Relaxed structures: Ba2LaNbO6

In Ba2LaNbO6, one La atom in 4 was replaced by Nd, Eu or Lu. All runs used one cell of 40 atoms, in which the atoms and the lattice relaxed.

Ba2LaNbO6 (C2/m), relaxed in HSE12:
{"group": "C2/m", "cell": {"a": 10.48, "b": 6.07, "c": 6.137, "beta": 125.07}, "sites": [["Ba", "4i", 0.2477, 0, 0.7401], ["La", "2a", 0, 0, 0], ["Nb", "2d", 0, 0.5, 0.5], ["O", "4i", 0.2257, 0.5, 0.7976], ["O", "8j", 0.0399, 0.2694, 0.3153]]}

Nd substituting for La in Ba2LaNbO6 (C2/m), 1 in 4, spin-polarized, relaxed in PBEsol:
{"group": "C2/m", "cell": {"a": 12.223, "b": 12.055, "c": 10.413, "beta": 125.1}, "sites": [["Ba", "4i", 0.1273, 0, 0.7518], ["Ba", "4i", 0.1345, 0.5, 0.7555], ["Ba", "8j", 0.1291, 0.2478, 0.2507], ["La", "2b", 0, 0.5, 0], ["La", "4h", 0, 0.251, 0.5], ["Nb", "4e", 0.25, 0.25, 0], ["Nb", "4i", 0.2496, 0.5, 0.5002], ["Nd", "2a", 0, 0, 0], ["O", "4i", 0.0976, 0.5, 0.2749], ["O", "4i", 0.0985, 0, 0.2675], ["O", "8j", 0.0992, 0.2554, 0.7734], ["O", "8j", 0.1526, 0.1328, 0.0352], ["O", "8j", 0.1567, 0.116, 0.5394], ["O", "8j", 0.1607, 0.3837, 0.5464], ["O", "8j", 0.1609, 0.3664, 0.0467]]}

Nd substituting for La in Ba2LaNbO6 (C2/m), 1 in 4, spin-polarized, relaxed in r2SCAN:
{"group": "C2/m", "cell": {"a": 12.306, "b": 12.161, "c": 10.512, "beta": 125.18}, "sites": [["Ba", "4i", 0.1266, 0, 0.7517], ["Ba", "4i", 0.1331, 0.5, 0.7547], ["Ba", "8j", 0.1283, 0.2479, 0.2506], ["La", "2b", 0, 0.5, 0], ["La", "4h", 0, 0.2508, 0.5], ["Nb", "4e", 0.25, 0.25, 0], ["Nb", "4i", 0.2497, 0.5, 0.5003], ["Nd", "2a", 0, 0, 0], ["O", "4i", 0.1007, 0.5, 0.2751], ["O", "4i", 0.1013, 0, 0.2682], ["O", "8j", 0.1021, 0.2545, 0.7737], ["O", "8j", 0.1518, 0.1335, 0.0326], ["O", "8j", 0.1551, 0.1154, 0.5358], ["O", "8j", 0.1587, 0.3843, 0.5423], ["O", "8j", 0.1589, 0.3657, 0.0424]]}

Nd substituting for La in Ba2LaNbO6 (C2/m), 1 in 4, spin-polarized, relaxed in HSE06:
{"group": "C2/m", "cell": {"a": 12.256, "b": 12.137, "c": 10.481, "beta": 125.13}, "sites": [["Ba", "4i", 0.1271, 0, 0.7518], ["Ba", "4i", 0.1331, 0.5, 0.7546], ["Ba", "8j", 0.1287, 0.2479, 0.2507], ["La", "2b", 0, 0.5, 0], ["La", "4h", 0, 0.2508, 0.5], ["Nb", "4e", 0.25, 0.25, 0], ["Nb", "4i", 0.2497, 0.5, 0.5003], ["Nd", "2a", 0, 0, 0], ["O", "4i", 0.1012, 0.5, 0.2755], ["O", "4i", 0.1013, 0, 0.2689], ["O", "8j", 0.1024, 0.2539, 0.7741], ["O", "8j", 0.1524, 0.1337, 0.0333], ["O", "8j", 0.1553, 0.1152, 0.5358], ["O", "8j", 0.1585, 0.3654, 0.0418], ["O", "8j", 0.1587, 0.3846, 0.5421]]}

Eu substituting for La in Ba2LaNbO6 (C2/m), 1 in 4, spin-polarized, relaxed in PBEsol:
{"group": "C2/m", "cell": {"a": 12.214, "b": 12.04, "c": 10.404, "beta": 125.07}, "sites": [["Ba", "4i", 0.126, 0, 0.7521], ["Ba", "4i", 0.1362, 0.5, 0.7567], ["Ba", "8j", 0.1285, 0.2465, 0.2501], ["Eu", "2a", 0, 0, 0], ["La", "2b", 0, 0.5, 0], ["La", "4h", 0, 0.2512, 0.5], ["Nb", "4e", 0.25, 0.25, 0], ["Nb", "4i", 0.249, 0.5, 0.4998], ["O", "4i", 0.0976, 0.5, 0.2753], ["O", "4i", 0.0992, 0, 0.2655], ["O", "8j", 0.0997, 0.2564, 0.7735], ["O", "8j", 0.1515, 0.1323, 0.0332], ["O", "8j", 0.1558, 0.1159, 0.5374], ["O", "8j", 0.161, 0.3836, 0.5472], ["O", "8j", 0.1611, 0.3662, 0.0474]]}

Eu substituting for La in Ba2LaNbO6 (C2/m), 1 in 4, spin-polarized, relaxed in r2SCAN:
{"group": "C2/m", "cell": {"a": 12.285, "b": 12.157, "c": 10.493, "beta": 125.14}, "sites": [["Ba", "4i", 0.1246, 0, 0.7513], ["Ba", "4i", 0.1358, 0.5, 0.7567], ["Ba", "8j", 0.1276, 0.2461, 0.2496], ["Eu", "2a", 0, 0, 0], ["La", "2b", 0, 0.5, 0], ["La", "4h", 0, 0.2512, 0.5], ["Nb", "4e", 0.25, 0.25, 0], ["Nb", "4i", 0.2488, 0.5, 0.5], ["O", "4i", 0.1012, 0.5, 0.2761], ["O", "4i", 0.1021, 0, 0.264], ["O", "8j", 0.1026, 0.2555, 0.7737], ["O", "8j", 0.1498, 0.1336, 0.0307], ["O", "8j", 0.1532, 0.1151, 0.5319], ["O", "8j", 0.1592, 0.3843, 0.5438], ["O", "8j", 0.1594, 0.3661, 0.0429]]}

Lu substituting for La in Ba2LaNbO6 (C2/m), 1 in 4, relaxed in PBEsol:
{"group": "C2/m", "cell": {"a": 12.146, "b": 12.012, "c": 10.387, "beta": 125.11}, "sites": [["Ba", "4i", 0.1207, 0, 0.7508], ["Ba", "4i", 0.141, 0.5, 0.7606], ["Ba", "8j", 0.1259, 0.243, 0.2472], ["La", "2b", 0, 0.5, 0], ["La", "4h", 0, 0.2523, 0.5], ["Lu", "2a", 0, 0, 0], ["Nb", "4e", 0.25, 0.25, 0], ["Nb", "4i", 0.2482, 0.5, 0.5005], ["O", "4i", 0.0989, 0.5, 0.2771], ["O", "4i", 0.1, 0, 0.2563], ["O", "8j", 0.102, 0.2622, 0.7739], ["O", "8j", 0.143, 0.131, 0.0233], ["O", "8j", 0.1505, 0.1156, 0.5275], ["O", "8j", 0.1623, 0.3838, 0.5504], ["O", "8j", 0.1627, 0.3663, 0.0497]]}

Lu substituting for La in Ba2LaNbO6 (C2/m), 1 in 4, relaxed in r2SCAN:
{"group": "C2/m", "cell": {"a": 12.221, "b": 12.11, "c": 10.482, "beta": 125.17}, "sites": [["Ba", "4i", 0.1197, 0, 0.7512], ["Ba", "4i", 0.14, 0.5, 0.7598], ["Ba", "8j", 0.1252, 0.2427, 0.247], ["La", "2b", 0, 0.5, 0], ["La", "4h", 0, 0.252, 0.5], ["Lu", "2a", 0, 0, 0], ["Nb", "4e", 0.25, 0.25, 0], ["Nb", "4i", 0.2483, 0.5, 0.5007], ["O", "4i", 0.1026, 0.5, 0.2778], ["O", "4i", 0.1027, 0, 0.2555], ["O", "8j", 0.1053, 0.2609, 0.7742], ["O", "8j", 0.1418, 0.1311, 0.0207], ["O", "8j", 0.1482, 0.1149, 0.5226], ["O", "8j", 0.1602, 0.3656, 0.0449], ["O", "8j", 0.1602, 0.3843, 0.5464]]}

Lu substituting for La in Ba2LaNbO6 (C2/m), 1 in 4, relaxed in HSE12:
{"group": "C2/m", "cell": {"a": 12.162, "b": 12.069, "c": 10.438, "beta": 125.14}, "sites": [["Ba", "4i", 0.1204, 0, 0.7516], ["Ba", "4i", 0.1398, 0.5, 0.7592], ["Ba", "8j", 0.1254, 0.2424, 0.2471], ["La", "2b", 0, 0.5, 0], ["La", "4h", 0, 0.2519, 0.5], ["Lu", "2a", 0, 0, 0], ["Nb", "4e", 0.25, 0.25, 0], ["Nb", "4i", 0.2483, 0.5, 0.5006], ["O", "4i", 0.1028, 0, 0.2567], ["O", "4i", 0.1034, 0.5, 0.2784], ["O", "8j", 0.1058, 0.26, 0.7747], ["O", "8j", 0.1429, 0.1316, 0.0215], ["O", "8j", 0.1487, 0.1147, 0.5231], ["O", "8j", 0.1599, 0.3651, 0.044], ["O", "8j", 0.1601, 0.3848, 0.5459]]}

Lu substituting for La in Ba2LaNbO6 (C2/m), 1 in 4, relaxed in HSE06:
{"group": "C2/m", "cell": {"a": 12.179, "b": 12.088, "c": 10.454, "beta": 125.13}, "sites": [["Ba", "4i", 0.1204, 0, 0.7517], ["Ba", "4i", 0.14, 0.5, 0.7592], ["Ba", "8j", 0.1255, 0.2421, 0.247], ["La", "2b", 0, 0.5, 0], ["La", "4h", 0, 0.2519, 0.5], ["Lu", "2a", 0, 0, 0], ["Nb", "4e", 0.25, 0.25, 0], ["Nb", "4i", 0.2483, 0.5, 0.5004], ["O", "4i", 0.1023, 0, 0.2565], ["O", "4i", 0.1032, 0.5, 0.2783], ["O", "8j", 0.1055, 0.2598, 0.7746], ["O", "8j", 0.143, 0.1315, 0.0219], ["O", "8j", 0.1487, 0.1148, 0.5231], ["O", "8j", 0.1598, 0.3652, 0.0441], ["O", "8j", 0.1602, 0.3848, 0.5463]]}
